Tetragonal CaAuGa6 from first principles

The starting structure is a calculated one from the Open Quantum Materials Database.

Structure relaxed by PBEsol in our DFT code. Relaxed separately: the machine-learned potential MACE-MPA-0.

Computing times, on virtual CPUs of a shared Intel Xeon server
Method | k-points | One run
PBEsol (our DFT code) | 8×8×5 | 64 s on 1 CPU
r2SCAN (our DFT code) | 8×8×5 | 92 s on 1 CPU
MS1 (VASP) | 8×8×5 | not given
HSE06 (our DFT code) | 7×7×4 | 96 s on 4 CPUs
MACE-MPA-0 | n/a | under 1 s on 1 CPU
One run is the wall time to compute the 8-atom cell from scratch, at fixed geometry with those k-points, plus any analysis of its bands, orbitals and charges, which differs between methods.

PBEsol: This metal's shear constants change too much with the k-mesh or smearing to give. The resistivity is only the part that phonons cause in a perfect, ordered crystal, by the Boltzmann equation with harmonic phonons and no thermal expansion. In tests, half of 74 compounds measured 1.1 to 2 times r2SCAN's value, or 1.2 to 2.1 times PBEsol's, in part from their defects. A quarter measured more, carbides often several times as much, and a few about a third less than was computed. Spin-orbit coupling is left out, and can matter with Au: in tests with Ta, W, Re, Ir and Pt, leaving it out put the resistivity 4 to 36% low. The mean over directions is the inverse of the mean conductivity, and is near a polycrystal's value. The density of states is a broadened average over interpolated bands, and can be 20% or more from the value at the Fermi level itself.

The crystal is tetragonal (P4/mmm). Its primitive cell in POSCAR format:
CaAuGa6
1.0
4.4223 0 0
0 4.4223 0
0 0 7.9253
Ca Ga Au
1 6 1
Direct
0 0 0
0.5 0.5 0.1521
0.5 0.5 0.8479
0 0.5 0.3217
0 0.5 0.6783
0.5 0 0.3217
0.5 0 0.6783
0 0 0.5

Property | PBEsol | MACE-MPA-0
Formation energy (eV/atom) | −0.338 | −0.330
Volume per atom (Å³) | 19.37 | 20.52
Resistivity from phonons at 300 K (mean over directions), in μΩ cm | 23.4 | n/a
Bulk modulus (GPa) | n/a | 54
Density of states at E_F (states/eV per atom) | 0.27 | n/a

It has no band gap in PBEsol, and the states at the Fermi level are mainly Ga p and Ga s. It has none in HSE06 either.

At 0 K, PBEsol finds no imaginary vibration in a supercell of 144 atoms.